Relaxed structures: GeSi3O8

In GeSi3O8, every Ge atom was replaced by Zr, Sn or Hf. Each began in the structure of GeSi3O8, and the atoms and the lattice relaxed within its symmetry.

GeSi3O8 (R3m), unstable to distortion according to a learned potential, relaxed in LDA (VASP) (doubtful):
{"group": "R3m", "cell": {"a": 5.313, "c": 26.11}, "sites": [["Ge", "3a", 0, 0, 0.1257], ["O", "3a", 0, 0, 0.191], ["O", "3a", 0, 0, 0.6862], ["O", "9b", 0.0094, 0.5047, 0.4355], ["O", "9b", 0.1667, 0.3334, 0.2719], ["Si", "3a", 0, 0, 0.2525], ["Si", "3a", 0, 0, 0.6248], ["Si", "3a", 0, 0, 0.7475]]}

ZrSi3O8 (R3m), unstable to distortion according to a learned potential, relaxed in LDA (VASP):
{"group": "R3m", "cell": {"a": 5.414, "c": 27.881}, "sites": [["O", "3a", 0, 0, 0.3166], ["O", "3a", 0, 0, 0.8003], ["O", "9b", 0.0003, 0.5001, 0.0582], ["O", "9b", 0.1765, 0.353, 0.9038], ["Si", "3a", 0, 0, 0.2593], ["Si", "3a", 0, 0, 0.3743], ["Si", "3a", 0, 0, 0.7425], ["Zr", "3a", 0, 0, 0.871]]}

SnSi3O8 (R3m), unstable to distortion according to a learned potential, relaxed in LDA (VASP):
{"group": "R3m", "cell": {"a": 5.41, "c": 27.325}, "sites": [["O", "3a", 0, 0, 0.1981], ["O", "3a", 0, 0, 0.6842], ["O", "9b", 0.0177, 0.5088, 0.4301], ["O", "9b", 0.167, 0.3339, 0.2742], ["Si", "3a", 0, 0, 0.2571], ["Si", "3a", 0, 0, 0.6258], ["Si", "3a", 0, 0, 0.743], ["Sn", "3a", 0, 0, 0.129]]}

HfSi3O8 (R3m), unstable to distortion according to a learned potential, relaxed in LDA (VASP):
{"group": "R3m", "cell": {"a": 5.41, "c": 27.685}, "sites": [["Hf", "3a", 0, 0, 0.1286], ["O", "3a", 0, 0, 0.1989], ["O", "3a", 0, 0, 0.6836], ["O", "9b", 0.0194, 0.5097, 0.4302], ["O", "9b", 0.1668, 0.3336, 0.2748], ["Si", "3a", 0, 0, 0.2571], ["Si", "3a", 0, 0, 0.6256], ["Si", "3a", 0, 0, 0.7413]]}

SnSi3O8 (R3m), held on the lattice of GeSi3O8, relaxed in LDA (VASP):
{"group": "R3m", "cell": {"a": 5.313, "c": 26.11}, "sites": [["O", "3a", 0, 0, 0.1987], ["O", "3a", 0, 0, 0.6839], ["O", "9b", 0.0158, 0.5079, 0.4296], ["O", "9b", 0.1671, 0.3343, 0.2741], ["Si", "3a", 0, 0, 0.2587], ["Si", "3a", 0, 0, 0.6246], ["Si", "3a", 0, 0, 0.7436], ["Sn", "3a", 0, 0, 0.1292]]}
